Relaxed structures: Hg2Cd3Se3Te2

In Hg2Cd3Se3Te2, every Hg atom was replaced by Zn or Pb. Each began in the structure of Hg2Cd3Se3Te2, and the atoms and the lattice relaxed within its symmetry.

Zn2Cd3Se3Te2 (R3m), relaxed in r2SCAN (VASP):
{"group": "R3m", "cell": {"a": 4.324, "c": 53.24}, "sites": [["Cd", "3a", 0, 0, 0.3939], ["Cd", "3a", 0, 0, 0.6017], ["Cd", "3a", 0, 0, 0.8027], ["Se", "3a", 0, 0, 0.0436], ["Se", "3a", 0, 0, 0.2513], ["Se", "3a", 0, 0, 0.6517], ["Te", "3a", 0, 0, 0.4468], ["Te", "3a", 0, 0, 0.8554], ["Zn", "3a", 0, 0, 0.2052], ["Zn", "3a", 0, 0, 0.9976]]}

Zn2Cd3Se3Te2 (R3m), relaxed in PBEsol (VASP):
{"group": "R3m", "cell": {"a": 4.291, "c": 52.81}, "sites": [["Cd", "3a", 0, 0, 0.394], ["Cd", "3a", 0, 0, 0.6018], ["Cd", "3a", 0, 0, 0.8027], ["Se", "3a", 0, 0, 0.0436], ["Se", "3a", 0, 0, 0.2513], ["Se", "3a", 0, 0, 0.6517], ["Te", "3a", 0, 0, 0.4468], ["Te", "3a", 0, 0, 0.8553], ["Zn", "3a", 0, 0, 0.2052], ["Zn", "3a", 0, 0, 0.9974]]}

Pb2Cd3Se3Te2 (R3m), unstable to distortion according to a learned potential, relaxed in PBEsol (VASP):
{"group": "R3m", "cell": {"a": 4.435, "c": 60.479}, "sites": [["Cd", "3a", 0, 0, 0.3995], ["Cd", "3a", 0, 0, 0.6021], ["Cd", "3a", 0, 0, 0.7967], ["Pb", "3a", 0, 0, 0.0016], ["Pb", "3a", 0, 0, 0.2041], ["Se", "3a", 0, 0, 0.0533], ["Se", "3a", 0, 0, 0.256], ["Se", "3a", 0, 0, 0.6465], ["Te", "3a", 0, 0, 0.4466], ["Te", "3a", 0, 0, 0.8437]]}

Pb2Cd3Se3Te2 (R3m), held on the lattice of Hg2Cd3Se3Te2, relaxed in r2SCAN (VASP):
{"group": "R3m", "cell": {"a": 4.475, "c": 54.674}, "sites": [["Cd", "3a", 0, 0, 0.3961], ["Cd", "3a", 0, 0, 0.6005], ["Cd", "3a", 0, 0, 0.7944], ["Pb", "3a", 0, 0, 0.0012], ["Pb", "3a", 0, 0, 0.2052], ["Se", "3a", 0, 0, 0.0545], ["Se", "3a", 0, 0, 0.2592], ["Se", "3a", 0, 0, 0.6479], ["Te", "3a", 0, 0, 0.4465], ["Te", "3a", 0, 0, 0.8445]]}

Pb2Cd3Se3Te2 (R3m), held on the lattice of Hg2Cd3Se3Te2, relaxed in PBEsol (VASP):
{"group": "R3m", "cell": {"a": 4.436, "c": 54.242}, "sites": [["Cd", "3a", 0, 0, 0.2055], ["Cd", "3a", 0, 0, 0.3998], ["Cd", "3a", 0, 0, 0.6041], ["Pb", "3a", 0, 0, 0.7946], ["Pb", "3a", 0, 0, 0.9987], ["Se", "3a", 0, 0, 0.3523], ["Se", "3a", 0, 0, 0.7406], ["Se", "3a", 0, 0, 0.9453], ["Te", "3a", 0, 0, 0.1555], ["Te", "3a", 0, 0, 0.5536]]}
